Relaxed structures: TaNb2N3

In TaNb2N3, every N atom was replaced by C or P. Each began in the structure of TaNb2N3, and the atoms and the lattice relaxed within its symmetry.

TaNb2N3 (Immm), unstable to distortion according to a learned potential, relaxed in PBEsol (VASP):
{"group": "Immm", "cell": {"a": 3.109, "b": 4.398, "c": 9.38}, "sites": [["N", "2a", 0, 0, 0], ["N", "4i", 0, 0, 0.343], ["Nb", "4j", 0, 0.5, 0.3246], ["Ta", "2d", 0, 0.5, 0]]}

TaNb2N3 (Immm), unstable to distortion according to a learned potential, relaxed in optB88-vdW (CP2K):
{"group": "Immm", "cell": {"a": 3.116, "b": 4.412, "c": 9.446}, "sites": [["N", "2a", 0, 0, 0], ["N", "4i", 0, 0, 0.3446], ["Nb", "4j", 0, 0.5, 0.3229], ["Ta", "2d", 0, 0.5, 0]]}

TaNb2C3 (Immm), relaxed in optB88-vdW (CP2K):
{"group": "Immm", "cell": {"a": 3.168, "b": 4.478, "c": 9.509}, "sites": [["C", "2a", 0, 0, 0], ["C", "4i", 0, 0, 0.3368], ["Nb", "4j", 0, 0.5, 0.3315], ["Ta", "2d", 0, 0.5, 0]]}

TaNb2P3 (Immm), unstable to distortion according to a learned potential, relaxed in PBE (Quantum ESPRESSO):
{"group": "Immm", "cell": {"a": 3.583, "b": 5.06, "c": 10.835}, "sites": [["Nb", "4j", 0, 0.5, 0.3212], ["P", "2a", 0, 0, 0], ["P", "4i", 0, 0, 0.3383], ["Ta", "2d", 0, 0.5, 0]]}

TaNb2P3 (Immm), unstable to distortion according to a learned potential, relaxed in PBEsol (VASP):
{"group": "Immm", "cell": {"a": 3.554, "b": 5.023, "c": 10.746}, "sites": [["Nb", "4j", 0, 0.5, 0.3223], ["P", "2a", 0, 0, 0], ["P", "4i", 0, 0, 0.3384], ["Ta", "2d", 0, 0.5, 0]]}

TaNb2P3 (Immm), unstable to distortion according to a learned potential, relaxed in optB88-vdW (CP2K):
{"group": "Immm", "cell": {"a": 3.597, "b": 5.072, "c": 10.866}, "sites": [["Nb", "4j", 0, 0.5, 0.3203], ["P", "2a", 0, 0, 0], ["P", "4i", 0, 0, 0.3387], ["Ta", "2d", 0, 0.5, 0]]}

TaNb2C3 (Immm), held on the lattice of TaNb2N3, relaxed in optB88-vdW (CP2K):
{"group": "Immm", "cell": {"a": 3.116, "b": 4.412, "c": 9.447}, "sites": [["C", "2a", 0, 0, 0], ["C", "4i", 0, 0, 0.3366], ["Nb", "4j", 0, 0.5, 0.3316], ["Ta", "2d", 0, 0.5, 0]]}
